Sc3Zn2InO8 (Cm)

The starting structure is that of InGaZnO4 (R3m), with half of the In replaced by Sc and Ga replaced by Sc in one ordered arrangement.

Method
Structure relaxed by PBE in the program VASP. Relaxed separately: the machine-learned potential MACE-MPA-0.

Computing times, on virtual CPUs of a shared server
Method | k-points | One run
PBE (VASP) | 8×5×8 | 3.1 min on 6 CPUs
MACE-MPA-0 | n/a | under 1 s on 1 CPU
One run is the wall time to compute the 14-atom cell from scratch, at fixed geometry with those k-points, plus any analysis of its bands, orbitals and charges, which differs between methods.

Structure
The crystal is monoclinic (Cm). Its primitive cell in fractional coordinates:
a, b, c = 3.41, 5.945, 9.097 Å; α, β, γ = 96.03°, 100.8°, 90°
O 0.4459 0.1385 0.8918
O 0.0601 0.3483 0.1202
O 0.1794 0.0615 0.3589
O 0.3011 0.4316 0.6021
O 0.9451 0.6565 0.8902
O 0.56 0.8611 0.1199
O 0.6797 0.5613 0.3594
O 0.7999 0.9326 0.5998
Sc 0.1798 0.3937 0.3597
Sc 0.0029 0.0012 0.0058
Sc 0.6786 0.8937 0.3572
Zn 0.334 0.1087 0.668
Zn 0.8328 0.6116 0.6657
In 0.5006 0.4997 0.0013

Zn has 4 O at 1.99 to 2.07 Å; In has 6 O at 2.23 to 2.29 Å.

Properties
Band gap (eV): PBE gives 2.23
Formation energy (eV/atom): PBE gives −2.507, MACE-MPA-0 gives −2.654
Volume per atom (Å³): PBE gives 12.87, MACE-MPA-0 gives 12.88
Bulk modulus (GPa): MACE-MPA-0 gives 140
Harmonic-mean electron mass (m_e): PBE gives 0.326
Harmonic-mean hole mass (m_e): PBE gives 1.05

In PBE the gap is direct; the valence edge is mainly O p.

Stability
At 0 K, MACE-MPA-0 finds no imaginary vibration in a supercell of 28 atoms.